Relaxed structures: Cr2MoVN4

Biaxial strain was applied to Cr2MoVN4 in the (0001) plane. Positive strain is tensile. The atoms and the rest of the lattice relaxed, so that the only stress is the imposed one.

Cr2MoVN4 (P3m1), relaxed in r2SCAN (our DFT code):
{"group": "P3m1", "cell": {"a": 2.76, "c": 10.529}, "sites": [["Cr", "1a", 0, 0, 0.2529], ["Cr", "1a", 0, 0, 0.4913], ["Mo", "1a", 0, 0, 0.7475], ["N", "1b", "1/3", "2/3", 0.1324], ["N", "1b", "1/3", "2/3", 0.3719], ["N", "1c", "2/3", "1/3", 0.6147], ["N", "1c", "2/3", "1/3", 0.881], ["V", "1a", 0, 0, 0.0084]]}

Cr2MoVN4 (P3m1), relaxed in PBEsol (our DFT code):
{"group": "P3m1", "cell": {"a": 2.737, "c": 10.505}, "sites": [["Cr", "1a", 0, 0, 0.2527], ["Cr", "1a", 0, 0, 0.4913], ["Mo", "1a", 0, 0, 0.7474], ["N", "1b", "1/3", "2/3", 0.1327], ["N", "1b", "1/3", "2/3", 0.3721], ["N", "1c", "2/3", "1/3", 0.6146], ["N", "1c", "2/3", "1/3", 0.8811], ["V", "1a", 0, 0, 0.0081]]}

Cr2MoVN4 (P3m1), relaxed in LDA (VASP):
{"group": "P3m1", "cell": {"a": 2.726, "c": 10.451}, "sites": [["Cr", "1a", 0, 0, 0.2527], ["Cr", "1a", 0, 0, 0.4911], ["Mo", "1a", 0, 0, 0.7475], ["N", "1b", "1/3", "2/3", 0.1324], ["N", "1b", "1/3", "2/3", 0.3722], ["N", "1c", "2/3", "1/3", 0.615], ["N", "1c", "2/3", "1/3", 0.8809], ["V", "1a", 0, 0, 0.0081]]}

Cr2MoVN4 (P3m1), relaxed in r2SCAN+rVV10 (our DFT code):
{"group": "P3m1", "cell": {"a": 2.753, "c": 10.519}, "sites": [["Cr", "1a", 0, 0, 0.2529], ["Cr", "1a", 0, 0, 0.4913], ["Mo", "1a", 0, 0, 0.7475], ["N", "1b", "1/3", "2/3", 0.1325], ["N", "1b", "1/3", "2/3", 0.3719], ["N", "1c", "2/3", "1/3", 0.6145], ["N", "1c", "2/3", "1/3", 0.8811], ["V", "1a", 0, 0, 0.0084]]}

Cr2MoVN4 (P3m1), relaxed in TM (VASP):
{"group": "P3m1", "cell": {"a": 2.755, "c": 10.596}, "sites": [["Cr", "1a", 0, 0, 0.2531], ["Cr", "1a", 0, 0, 0.4913], ["Mo", "1a", 0, 0, 0.7472], ["N", "1b", "1/3", "2/3", 0.1333], ["N", "1b", "1/3", "2/3", 0.3715], ["N", "1c", "2/3", "1/3", 0.6147], ["N", "1c", "2/3", "1/3", 0.8805], ["V", "1a", 0, 0, 0.0084]]}

Cr2MoVN4 (P3m1), relaxed in HSE06 (our DFT code):
{"group": "P3m1", "cell": {"a": 2.735, "c": 10.489}, "sites": [["Cr", "1a", 0, 0, 0.2525], ["Cr", "1a", 0, 0, 0.4918], ["Mo", "1a", 0, 0, 0.7478], ["N", "1b", "1/3", "2/3", 0.1335], ["N", "1b", "1/3", "2/3", 0.3685], ["N", "1c", "2/3", "1/3", 0.6169], ["N", "1c", "2/3", "1/3", 0.8804], ["V", "1a", 0, 0, 0.0086]]}

Cr2MoVN4 (P3m1), relaxed in HSEsol+SOC (our DFT code):
{"group": "P3m1", "cell": {"a": 2.716, "c": 10.429}, "sites": [["Cr", "1a", 0, 0, 0.2527], ["Cr", "1a", 0, 0, 0.4917], ["Mo", "1a", 0, 0, 0.7477], ["N", "1b", "1/3", "2/3", 0.1339], ["N", "1b", "1/3", "2/3", 0.3689], ["N", "1c", "2/3", "1/3", 0.6159], ["N", "1c", "2/3", "1/3", 0.8807], ["V", "1a", 0, 0, 0.0085]]}

Cr2MoVN4 (P3m1), +0.8% biaxial strain in the (0001) plane, relaxed in r2SCAN (our DFT code):
{"group": "P3m1", "cell": {"a": 2.782, "c": 10.491}, "sites": [["Cr", "1a", 0, 0, 0.253], ["Cr", "1a", 0, 0, 0.4913], ["Mo", "1a", 0, 0, 0.7474], ["N", "1b", "1/3", "2/3", 0.1318], ["N", "1b", "1/3", "2/3", 0.3722], ["N", "1c", "2/3", "1/3", 0.615], ["N", "1c", "2/3", "1/3", 0.8808], ["V", "1a", 0, 0, 0.0085]]}

Cr2MoVN4 (P3m1), +0.8% biaxial strain in the (0001) plane, relaxed in PBEsol (our DFT code):
{"group": "P3m1", "cell": {"a": 2.759, "c": 10.466}, "sites": [["Cr", "1a", 0, 0, 0.2528], ["Cr", "1a", 0, 0, 0.4913], ["Mo", "1a", 0, 0, 0.7474], ["N", "1b", "1/3", "2/3", 0.1323], ["N", "1b", "1/3", "2/3", 0.3724], ["N", "1c", "2/3", "1/3", 0.6148], ["N", "1c", "2/3", "1/3", 0.8809], ["V", "1a", 0, 0, 0.0081]]}

Cr2MoVN4 (P3m1), +0.8% biaxial strain in the (0001) plane, relaxed in r2SCAN+rVV10 (our DFT code):
{"group": "P3m1", "cell": {"a": 2.775, "c": 10.48}, "sites": [["Cr", "1a", 0, 0, 0.253], ["Cr", "1a", 0, 0, 0.4913], ["Mo", "1a", 0, 0, 0.7474], ["N", "1b", "1/3", "2/3", 0.132], ["N", "1b", "1/3", "2/3", 0.3721], ["N", "1c", "2/3", "1/3", 0.6148], ["N", "1c", "2/3", "1/3", 0.881], ["V", "1a", 0, 0, 0.0084]]}

Cr2MoVN4 (P3m1), +0.8% biaxial strain in the (0001) plane, relaxed in TM (VASP):
{"group": "P3m1", "cell": {"a": 2.777, "c": 10.555}, "sites": [["Cr", "1a", 0, 0, 0.2532], ["Cr", "1a", 0, 0, 0.4913], ["Mo", "1a", 0, 0, 0.7472], ["N", "1b", "1/3", "2/3", 0.1329], ["N", "1b", "1/3", "2/3", 0.3718], ["N", "1c", "2/3", "1/3", 0.6149], ["N", "1c", "2/3", "1/3", 0.8803], ["V", "1a", 0, 0, 0.0085]]}

Cr2MoVN4 (P3m1), +0.8% biaxial strain in the (0001) plane, relaxed in HSE06 (our DFT code):
{"group": "P3m1", "cell": {"a": 2.758, "c": 10.456}, "sites": [["Cr", "1a", 0, 0, 0.2525], ["Cr", "1a", 0, 0, 0.4918], ["Mo", "1a", 0, 0, 0.7479], ["N", "1b", "1/3", "2/3", 0.1329], ["N", "1b", "1/3", "2/3", 0.3686], ["N", "1c", "2/3", "1/3", 0.6173], ["N", "1c", "2/3", "1/3", 0.8803], ["V", "1a", 0, 0, 0.0087]]}

Cr2MoVN4 (P3m1), +0.8% biaxial strain in the (0001) plane, relaxed in HSEsol+SOC (our DFT code):
{"group": "P3m1", "cell": {"a": 2.738, "c": 10.394}, "sites": [["Cr", "1a", 0, 0, 0.2527], ["Cr", "1a", 0, 0, 0.4917], ["Mo", "1a", 0, 0, 0.7477], ["N", "1b", "1/3", "2/3", 0.1333], ["N", "1b", "1/3", "2/3", 0.369], ["N", "1c", "2/3", "1/3", 0.6162], ["N", "1c", "2/3", "1/3", 0.8806], ["V", "1a", 0, 0, 0.0087]]}

Cr2MoVN4 (P3m1), +1.6% biaxial strain in the (0001) plane, relaxed in r2SCAN (our DFT code):
{"group": "P3m1", "cell": {"a": 2.804, "c": 10.453}, "sites": [["Cr", "1a", 0, 0, 0.253], ["Cr", "1a", 0, 0, 0.4912], ["Mo", "1a", 0, 0, 0.7474], ["N", "1b", "1/3", "2/3", 0.1313], ["N", "1b", "1/3", "2/3", 0.3724], ["N", "1c", "2/3", "1/3", 0.6153], ["N", "1c", "2/3", "1/3", 0.8807], ["V", "1a", 0, 0, 0.0086]]}

Cr2MoVN4 (P3m1), +1.6% biaxial strain in the (0001) plane, relaxed in PBEsol (our DFT code):
{"group": "P3m1", "cell": {"a": 2.781, "c": 10.429}, "sites": [["Cr", "1a", 0, 0, 0.2529], ["Cr", "1a", 0, 0, 0.4913], ["Mo", "1a", 0, 0, 0.7474], ["N", "1b", "1/3", "2/3", 0.1319], ["N", "1b", "1/3", "2/3", 0.3726], ["N", "1c", "2/3", "1/3", 0.6151], ["N", "1c", "2/3", "1/3", 0.8807], ["V", "1a", 0, 0, 0.0081]]}

Cr2MoVN4 (P3m1), +1.6% biaxial strain in the (0001) plane, relaxed in r2SCAN+rVV10 (our DFT code):
{"group": "P3m1", "cell": {"a": 2.797, "c": 10.442}, "sites": [["Cr", "1a", 0, 0, 0.253], ["Cr", "1a", 0, 0, 0.4913], ["Mo", "1a", 0, 0, 0.7474], ["N", "1b", "1/3", "2/3", 0.1315], ["N", "1b", "1/3", "2/3", 0.3724], ["N", "1c", "2/3", "1/3", 0.615], ["N", "1c", "2/3", "1/3", 0.8809], ["V", "1a", 0, 0, 0.0085]]}

Cr2MoVN4 (P3m1), +1.6% biaxial strain in the (0001) plane, relaxed in TM (VASP):
{"group": "P3m1", "cell": {"a": 2.799, "c": 10.516}, "sites": [["Cr", "1a", 0, 0, 0.2533], ["Cr", "1a", 0, 0, 0.4913], ["Mo", "1a", 0, 0, 0.7471], ["N", "1b", "1/3", "2/3", 0.1325], ["N", "1b", "1/3", "2/3", 0.372], ["N", "1c", "2/3", "1/3", 0.6151], ["N", "1c", "2/3", "1/3", 0.8802], ["V", "1a", 0, 0, 0.0086]]}

Cr2MoVN4 (P3m1), +1.6% biaxial strain in the (0001) plane, relaxed in HSE06 (our DFT code):
{"group": "P3m1", "cell": {"a": 2.78, "c": 10.424}, "sites": [["Cr", "1a", 0, 0, 0.2525], ["Cr", "1a", 0, 0, 0.4917], ["Mo", "1a", 0, 0, 0.748], ["N", "1b", "1/3", "2/3", 0.1324], ["N", "1b", "1/3", "2/3", 0.3686], ["N", "1c", "2/3", "1/3", 0.6178], ["N", "1c", "2/3", "1/3", 0.8802], ["V", "1a", 0, 0, 0.0088]]}

Cr2MoVN4 (P3m1), +1.6% biaxial strain in the (0001) plane, relaxed in HSEsol+SOC (our DFT code):
{"group": "P3m1", "cell": {"a": 2.76, "c": 10.36}, "sites": [["Cr", "1a", 0, 0, 0.2527], ["Cr", "1a", 0, 0, 0.4917], ["Mo", "1a", 0, 0, 0.7478], ["N", "1b", "1/3", "2/3", 0.1328], ["N", "1b", "1/3", "2/3", 0.3691], ["N", "1c", "2/3", "1/3", 0.6166], ["N", "1c", "2/3", "1/3", 0.8805], ["V", "1a", 0, 0, 0.0088]]}

Cr2MoVN4 (P3m1), +2.4% biaxial strain in the (0001) plane, relaxed in r2SCAN (our DFT code):
{"group": "P3m1", "cell": {"a": 2.826, "c": 10.416}, "sites": [["Cr", "1a", 0, 0, 0.2531], ["Cr", "1a", 0, 0, 0.4912], ["Mo", "1a", 0, 0, 0.7474], ["N", "1b", "1/3", "2/3", 0.1308], ["N", "1b", "1/3", "2/3", 0.3726], ["N", "1c", "2/3", "1/3", 0.6155], ["N", "1c", "2/3", "1/3", 0.8806], ["V", "1a", 0, 0, 0.0087]]}

Cr2MoVN4 (P3m1), +2.4% biaxial strain in the (0001) plane, relaxed in PBEsol (our DFT code):
{"group": "P3m1", "cell": {"a": 2.803, "c": 10.392}, "sites": [["Cr", "1a", 0, 0, 0.2529], ["Cr", "1a", 0, 0, 0.4913], ["Mo", "1a", 0, 0, 0.7474], ["N", "1b", "1/3", "2/3", 0.1315], ["N", "1b", "1/3", "2/3", 0.3729], ["N", "1c", "2/3", "1/3", 0.6153], ["N", "1c", "2/3", "1/3", 0.8805], ["V", "1a", 0, 0, 0.0082]]}

Cr2MoVN4 (P3m1), +2.4% biaxial strain in the (0001) plane, relaxed in LDA (VASP):
{"group": "P3m1", "cell": {"a": 2.791, "c": 10.329}, "sites": [["Cr", "1a", 0, 0, 0.2529], ["Cr", "1a", 0, 0, 0.4911], ["Mo", "1a", 0, 0, 0.7474], ["N", "1b", "1/3", "2/3", 0.1313], ["N", "1b", "1/3", "2/3", 0.3729], ["N", "1c", "2/3", "1/3", 0.6156], ["N", "1c", "2/3", "1/3", 0.8803], ["V", "1a", 0, 0, 0.0084]]}

Cr2MoVN4 (P3m1), +2.4% biaxial strain in the (0001) plane, relaxed in r2SCAN+rVV10 (our DFT code):
{"group": "P3m1", "cell": {"a": 2.819, "c": 10.404}, "sites": [["Cr", "1a", 0, 0, 0.2531], ["Cr", "1a", 0, 0, 0.4913], ["Mo", "1a", 0, 0, 0.7474], ["N", "1b", "1/3", "2/3", 0.1309], ["N", "1b", "1/3", "2/3", 0.3726], ["N", "1c", "2/3", "1/3", 0.6153], ["N", "1c", "2/3", "1/3", 0.8808], ["V", "1a", 0, 0, 0.0087]]}

Cr2MoVN4 (P3m1), +2.4% biaxial strain in the (0001) plane, relaxed in TM (VASP):
{"group": "P3m1", "cell": {"a": 2.821, "c": 10.475}, "sites": [["Cr", "1a", 0, 0, 0.2534], ["Cr", "1a", 0, 0, 0.4912], ["Mo", "1a", 0, 0, 0.7471], ["N", "1b", "1/3", "2/3", 0.132], ["N", "1b", "1/3", "2/3", 0.3721], ["N", "1c", "2/3", "1/3", 0.6152], ["N", "1c", "2/3", "1/3", 0.8801], ["V", "1a", 0, 0, 0.0089]]}

Cr2MoVN4 (P3m1), +2.4% biaxial strain in the (0001) plane, relaxed in HSE06 (our DFT code):
{"group": "P3m1", "cell": {"a": 2.801, "c": 10.394}, "sites": [["Cr", "1a", 0, 0, 0.2525], ["Cr", "1a", 0, 0, 0.4917], ["Mo", "1a", 0, 0, 0.7481], ["N", "1b", "1/3", "2/3", 0.1318], ["N", "1b", "1/3", "2/3", 0.3686], ["N", "1c", "2/3", "1/3", 0.6183], ["N", "1c", "2/3", "1/3", 0.88], ["V", "1a", 0, 0, 0.009]]}

Cr2MoVN4 (P3m1), +2.4% biaxial strain in the (0001) plane, relaxed in HSEsol+SOC (our DFT code):
{"group": "P3m1", "cell": {"a": 2.782, "c": 10.328}, "sites": [["Cr", "1a", 0, 0, 0.2528], ["Cr", "1a", 0, 0, 0.4917], ["Mo", "1a", 0, 0, 0.7479], ["N", "1b", "1/3", "2/3", 0.1323], ["N", "1b", "1/3", "2/3", 0.3691], ["N", "1c", "2/3", "1/3", 0.617], ["N", "1c", "2/3", "1/3", 0.8803], ["V", "1a", 0, 0, 0.0089]]}

Cr2MoVN4 (P3m1), +2.4% biaxial strain in the (0001) plane, other dimensions held, relaxed in r2SCAN (our DFT code):
{"group": "P3m1", "cell": {"a": 2.826, "c": 10.529}, "sites": [["Cr", "1a", 0, 0, 0.2531], ["Cr", "1a", 0, 0, 0.4911], ["Mo", "1a", 0, 0, 0.7474], ["N", "1b", "1/3", "2/3", 0.131], ["N", "1b", "1/3", "2/3", 0.3726], ["N", "1c", "2/3", "1/3", 0.616], ["N", "1c", "2/3", "1/3", 0.8801], ["V", "1a", 0, 0, 0.0087]]}

Cr2MoVN4 (P3m1), +2.4% biaxial strain in the (0001) plane, other dimensions held, relaxed in PBEsol (our DFT code):
{"group": "P3m1", "cell": {"a": 2.803, "c": 10.505}, "sites": [["Cr", "1a", 0, 0, 0.2529], ["Cr", "1a", 0, 0, 0.4912], ["Mo", "1a", 0, 0, 0.7473], ["N", "1b", "1/3", "2/3", 0.1317], ["N", "1b", "1/3", "2/3", 0.3729], ["N", "1c", "2/3", "1/3", 0.6157], ["N", "1c", "2/3", "1/3", 0.8801], ["V", "1a", 0, 0, 0.0081]]}

Cr2MoVN4 (P3m1), +2.4% biaxial strain in the (0001) plane, other dimensions held, relaxed in r2SCAN+rVV10 (our DFT code):
{"group": "P3m1", "cell": {"a": 2.819, "c": 10.518}, "sites": [["Cr", "1a", 0, 0, 0.2531], ["Cr", "1a", 0, 0, 0.4912], ["Mo", "1a", 0, 0, 0.7474], ["N", "1b", "1/3", "2/3", 0.1312], ["N", "1b", "1/3", "2/3", 0.3726], ["N", "1c", "2/3", "1/3", 0.6157], ["N", "1c", "2/3", "1/3", 0.8803], ["V", "1a", 0, 0, 0.0086]]}

Cr2MoVN4 (P3m1), +2.4% biaxial strain in the (0001) plane, other dimensions held, relaxed in TM (VASP):
{"group": "P3m1", "cell": {"a": 2.821, "c": 10.596}, "sites": [["Cr", "1a", 0, 0, 0.2533], ["Cr", "1a", 0, 0, 0.4912], ["Mo", "1a", 0, 0, 0.7471], ["N", "1b", "1/3", "2/3", 0.1324], ["N", "1b", "1/3", "2/3", 0.3722], ["N", "1c", "2/3", "1/3", 0.6157], ["N", "1c", "2/3", "1/3", 0.8796], ["V", "1a", 0, 0, 0.0084]]}

Cr2MoVN4 (P3m1), +2.4% biaxial strain in the (0001) plane, other dimensions held, relaxed in HSE06 (our DFT code):
{"group": "P3m1", "cell": {"a": 2.801, "c": 10.489}, "sites": [["Cr", "1a", 0, 0, 0.2523], ["Cr", "1a", 0, 0, 0.4916], ["Mo", "1a", 0, 0, 0.7481], ["N", "1b", "1/3", "2/3", 0.1321], ["N", "1b", "1/3", "2/3", 0.3683], ["N", "1c", "2/3", "1/3", 0.619], ["N", "1c", "2/3", "1/3", 0.8797], ["V", "1a", 0, 0, 0.0089]]}

Cr2MoVN4 (P3m1), +2.4% biaxial strain in the (0001) plane, other dimensions held, relaxed in HSEsol+SOC (our DFT code):
{"group": "P3m1", "cell": {"a": 2.782, "c": 10.429}, "sites": [["Cr", "1a", 0, 0, 0.2527], ["Cr", "1a", 0, 0, 0.4917], ["Mo", "1a", 0, 0, 0.7479], ["N", "1b", "1/3", "2/3", 0.1325], ["N", "1b", "1/3", "2/3", 0.3689], ["N", "1c", "2/3", "1/3", 0.6175], ["N", "1c", "2/3", "1/3", 0.88], ["V", "1a", 0, 0, 0.0089]]}
